Relaxed structures: RbTlPb2Cl6

In RbTlPb2Cl6, every Pb atom was replaced by Ge, Sn or Ba. Each began in the structure of RbTlPb2Cl6, and the atoms and the lattice relaxed within its symmetry.

RbTlPb2Cl6 (R3), relaxed in PBEsol (our DFT code):
{"group": "R3", "cell": {"a": 7.75, "c": 19.203}, "sites": [["Cl", "9b", 0.0769, 0.7228, 0.7893], ["Cl", "9b", 0.0874, 0.3598, 0.2869], ["Pb", "3a", 0, 0, 0.2134], ["Pb", "3a", 0, 0, 0.7158], ["Rb", "3a", 0, 0, 0.9914], ["Tl", "3a", 0, 0, 0.5001]]}

RbTlPb2Cl6 (R3), relaxed in LDA (GPAW):
{"group": "R3", "cell": {"a": 7.706, "c": 17.969}, "sites": [["Cl", "9b", 0.0294, 0.619, 0.5432], ["Cl", "9b", 0.0376, 0.4183, 0.0471], ["Pb", "3a", 0, 0, 0.2798], ["Pb", "3a", 0, 0, 0.7807], ["Rb", "3a", 0, 0, 0.0127], ["Tl", "3a", 0, 0, 0.5068]]}

RbTlGe2Cl6 (R3), relaxed in LDA (GPAW):
{"group": "R3", "cell": {"a": 7.211, "c": 17.217}, "sites": [["Cl", "9b", 0.0071, 0.567, 0.5365], ["Cl", "9b", 0.0111, 0.4523, 0.0383], ["Ge", "3a", 0, 0, 0.2864], ["Ge", "3a", 0, 0, 0.7874], ["Rb", "3a", 0, 0, 0.0341], ["Tl", "3a", 0, 0, 0.5185]]}

RbTlGe2Cl6 (R3), relaxed in r2SCAN (our DFT code) (doubtful: it relaxed to a cell whose proportions differ from the given one's by over 8%):
{"group": "R3", "cell": {"a": 7.999, "c": 16.793}, "sites": [["Cl", "9b", 0.0448, 0.7755, 0.8663], ["Cl", "9b", 0.0452, 0.2663, 0.3684], ["Ge", "3a", 0, 0, 0.2913], ["Ge", "3a", 0, 0, 0.7906], ["Rb", "3a", 0, 0, 0.0396], ["Tl", "3a", 0, 0, 0.5251]]}

RbTlGe2Cl6 (R3), relaxed in HSE06 (our DFT code):
{"group": "R3", "cell": {"a": 8.011, "c": 18.845}, "sites": [["Cl", "9b", 0.0408, 0.7739, 0.8689], ["Cl", "9b", 0.0428, 0.2651, 0.371], ["Ge", "3a", 0, 0, 0.3022], ["Ge", "3a", 0, 0, 0.8018], ["Rb", "3a", 0, 0, 0.0181], ["Tl", "3a", 0, 0, 0.5091]]}

RbTlSn2Cl6 (R3), relaxed in LDA (GPAW) (doubtful: it relaxed to a cell whose proportions differ from the given one's by over 8%):
{"group": "R3", "cell": {"a": 7.869, "c": 15.742}, "sites": [["Cl", "9b", 0.0307, 0.271, 0.3786], ["Cl", "9b", 0.0405, 0.7578, 0.8699], ["Rb", "3a", 0, 0, 0.0319], ["Sn", "3a", 0, 0, 0.2754], ["Sn", "3a", 0, 0, 0.77], ["Tl", "3a", 0, 0, 0.5282]]}

RbTlSn2Cl6 (R3), relaxed in r2SCAN (our DFT code) (doubtful: it relaxed to a cell whose proportions differ from the given one's by over 8%):
{"group": "R3", "cell": {"a": 8.236, "c": 16.84}, "sites": [["Cl", "9b", 0.0248, 0.2612, 0.3751], ["Cl", "9b", 0.0323, 0.7628, 0.8693], ["Rb", "3a", 0, 0, 0.0311], ["Sn", "3a", 0, 0, 0.2834], ["Sn", "3a", 0, 0, 0.7805], ["Tl", "3a", 0, 0, 0.5224]]}

RbTlSn2Cl6 (R3), relaxed in HSE06 (our DFT code):
{"group": "R3", "cell": {"a": 8.2, "c": 18.726}, "sites": [["Cl", "9b", 0.0282, 0.2652, 0.3749], ["Cl", "9b", 0.032, 0.7611, 0.8718], ["Rb", "3a", 0, 0, 0.016], ["Sn", "3a", 0, 0, 0.2932], ["Sn", "3a", 0, 0, 0.7929], ["Tl", "3a", 0, 0, 0.5084]]}

RbTlBa2Cl6 (R3), relaxed in LDA (GPAW):
{"group": "R3", "cell": {"a": 7.882, "c": 19.209}, "sites": [["Ba", "3a", 0, 0, 0.2769], ["Ba", "3a", 0, 0, 0.7773], ["Cl", "9b", 0.0196, 0.2884, 0.3849], ["Cl", "9b", 0.02, 0.7245, 0.8814], ["Rb", "3a", 0, 0, 0.0006], ["Tl", "3a", 0, 0, 0.497]]}

RbTlBa2Cl6 (R3), relaxed in r2SCAN (our DFT code):
{"group": "R3", "cell": {"a": 8.087, "c": 20.318}, "sites": [["Ba", "3a", 0, 0, 0.2178], ["Ba", "3a", 0, 0, 0.719], ["Cl", "9b", 0.0605, 0.6972, 0.7858], ["Cl", "9b", 0.0671, 0.3687, 0.2834], ["Rb", "3a", 0, 0, 0.0001], ["Tl", "3a", 0, 0, 0.5047]]}

RbTlBa2Cl6 (R3), relaxed in HSE06 (our DFT code):
{"group": "R3", "cell": {"a": 8.077, "c": 20.725}, "sites": [["Ba", "3a", 0, 0, 0.2156], ["Ba", "3a", 0, 0, 0.717], ["Cl", "9b", 0.0619, 0.7021, 0.7859], ["Cl", "9b", 0.0676, 0.3641, 0.284], ["Rb", "3a", 0, 0, 0.001], ["Tl", "3a", 0, 0, 0.506]]}

RbTlSn2Cl6 (R3), held on the lattice of RbTlPb2Cl6, relaxed in PBEsol (our DFT code):
{"group": "R3", "cell": {"a": 7.75, "c": 19.207}, "sites": [["Cl", "9b", 0.0345, 0.6114, 0.5416], ["Cl", "9b", 0.0384, 0.4329, 0.0432], ["Rb", "3a", 0, 0, 0.0115], ["Sn", "3a", 0, 0, 0.2909], ["Sn", "3a", 0, 0, 0.7932], ["Tl", "3a", 0, 0, 0.5009]]}

RbTlSn2Cl6 (R3), held on the lattice of RbTlPb2Cl6, relaxed in LDA (GPAW):
{"group": "R3", "cell": {"a": 7.71, "c": 17.932}, "sites": [["Cl", "9b", 0.037, 0.6153, 0.5411], ["Cl", "9b", 0.0436, 0.4294, 0.0442], ["Rb", "3a", 0, 0, 0.017], ["Sn", "3a", 0, 0, 0.2846], ["Sn", "3a", 0, 0, 0.7859], ["Tl", "3a", 0, 0, 0.5076]]}

RbTlSn2Cl6 (R3), held on the lattice of RbTlPb2Cl6, relaxed in r2SCAN (our DFT code):
{"group": "R3", "cell": {"a": 7.887, "c": 19.031}, "sites": [["Cl", "9b", 0.044, 0.7579, 0.8731], ["Cl", "9b", 0.047, 0.2827, 0.375], ["Rb", "3a", 0, 0, 0.0152], ["Sn", "3a", 0, 0, 0.2917], ["Sn", "3a", 0, 0, 0.7925], ["Tl", "3a", 0, 0, 0.5072]]}

RbTlSn2Cl6 (R3), held on the lattice of RbTlPb2Cl6, relaxed in HSE06 (our DFT code):
{"group": "R3", "cell": {"a": 7.871, "c": 19.548}, "sites": [["Cl", "9b", 0.0915, 0.7121, 0.7933], ["Cl", "9b", 0.0968, 0.3823, 0.2918], ["Rb", "3a", 0, 0, 0.9886], ["Sn", "3a", 0, 0, 0.2046], ["Sn", "3a", 0, 0, 0.7054], ["Tl", "3a", 0, 0, 0.4953]]}
